Trigonal In5BAs4Sb2 from first principles

This crystal was modelled from In5GaAs4Sb2 (P3m1; itself made from InAs by substitution) by replacing Ga by B.

Structure relaxed by r2SCAN in our DFT code. Relaxed separately: the hybrid HISS (our DFT code).

Computing times, on virtual CPUs of a shared AMD EPYC server
Method | k-points | One run
r2SCAN (our DFT code) | 7×7×1 | 68 s on 1 CPU
r2SCAN (VASP) | 7×7×1 | not given
r2SCAN+SOC (our DFT code) | 7×7×1 | 2.2 min on 2 CPUs
HISS (our DFT code) | 4×4×1 | 88 s on 2 CPUs
One run is the wall time to compute the 12-atom cell from scratch, at fixed geometry with those k-points, plus any analysis of its bands, orbitals and charges, which differs between methods. Semilocal runs correct the energies, forces and stresses of HISS (our DFT code) for a coarse k-mesh, and a single run's time leaves them out.

A machine-learned potential finds that this structure, once disturbed, distorts and gains at least 83 meV per atom. HISS is a doubly range-separated hybrid on PBE, with exact exchange only at middle range.

Method | Formation energy (eV/atom) | Volume per atom (Å³)
r2SCAN | −0.050 | 28.35
HISS | n/a | 27.65

It has no band gap in r2SCAN. It has none in HISS either. SG4 in the program VASP disagrees on the formation energy, giving 0.159 eV/atom. PBEsol in our DFT code disagrees on the formation energy, giving 0.106 eV/atom. The hybrid HSE06 in our DFT code has no result, as its electronic state failed the program's own checks. The hybrid HSE06 in the program VASP has no result, as it failed a test of convergence.

At 0 K, PBEsol in our DFT code finds no imaginary vibration at the zone centre, though the machine-learned potential PET-OMAD-S finds it unstable, with imaginary vibration in a supercell of 48 atoms (down to 115i cm⁻¹).

The crystal is trigonal (P3m1). Its primitive cell in POSCAR format:
In5BAs4Sb2
1.0
4.3042 0 0
-2.1521 3.7276 0
0 0 21.2037
B As In Sb
1 4 5 2
Direct
0.6667 0.3333 0.7152
0 0 0.9785
0 0 0.5197
0.3333 0.6667 0.687
0.6667 0.3333 0.8117
0.3333 0.6667 0.0209
0.6667 0.3333 0.2091
0 0 0.3965
0.3333 0.6667 0.5625
0 0 0.8539
0.3333 0.6667 0.1541
0.6667 0.3333 0.3409